Relaxed structures: SiC

Shear strain was applied to SiC between [1-100] and [0001]. The strain is the decrease of the right angle between them, in hundredths of a radian. Only the atoms relaxed in the strained cells.

SiC (P63mc), +0.75% shear strain between [1-100] and [0001], relaxed in PBEsol (VASP):
{"group": "Cm", "cell": {"a": 5.331, "b": 3.078, "c": 5.051, "beta": 90.43}, "sites": [["C", "2a", 0.1665, 0.5, 0.8754], ["C", "2a", 0.3331, 0, 0.3754], ["Si", "2a", 0.1669, 0.5, 0.4996], ["Si", "2a", 0.3336, 0, 0.9996]]}

SiC (P63mc), +1.5% shear strain between [1-100] and [0001], relaxed in PBEsol (VASP):
{"group": "Cm", "cell": {"a": 5.331, "b": 3.078, "c": 5.051, "beta": 90.86}, "sites": [["C", "2a", 0.1663, 0.5, 0.8754], ["C", "2a", 0.3329, 0, 0.3754], ["Si", "2a", 0.1671, 0.5, 0.4996], ["Si", "2a", 0.3338, 0, 0.9996]]}

SiC (P63mc), +2.25% shear strain between [1-100] and [0001], relaxed in PBEsol (VASP):
{"group": "Cm", "cell": {"a": 5.331, "b": 3.078, "c": 5.051, "beta": 91.29}, "sites": [["C", "2a", 0.1661, 0.5, 0.8754], ["C", "2a", 0.3326, 0, 0.3754], ["Si", "2a", 0.1673, 0.5, 0.4996], ["Si", "2a", 0.334, 0, 0.9996]]}
